Relaxed structures: HgCuAs

In HgCuAs at 1.5 GPa, every Cu atom was replaced by Ni or Pt. Each began in the structure of HgCuAs, and the atoms and the lattice relaxed at 1.5 GPa within its symmetry.

HgCuAs (P4/nmm), at 1.5 GPa, relaxed in PBE (Quantum ESPRESSO):
{"group": "P4/nmm", "origin": 2, "cell": {"a": 3.924, "c": 7.264}, "sites": [["As", "2c", 0.25, 0.25, 0.3882], ["Cu", "2c", 0.25, 0.25, 0.7128], ["Hg", "2a", 0.25, 0.75, 0]]}

HgNiAs (P4/nmm), at 1.5 GPa, relaxed in PBE (Quantum ESPRESSO):
{"group": "P4/nmm", "origin": 2, "cell": {"a": 3.819, "c": 7.226}, "sites": [["As", "2c", 0.25, 0.25, 0.3792], ["Hg", "2a", 0.25, 0.75, 0], ["Ni", "2c", 0.25, 0.25, 0.6986]]}

HgPtAs (P4/nmm), at 1.5 GPa, relaxed in PBE (Quantum ESPRESSO):
{"group": "P4/nmm", "origin": 2, "cell": {"a": 3.891, "c": 7.603}, "sites": [["As", "2c", 0.25, 0.25, 0.3708], ["Hg", "2a", 0.25, 0.75, 0], ["Pt", "2c", 0.25, 0.25, 0.694]]}
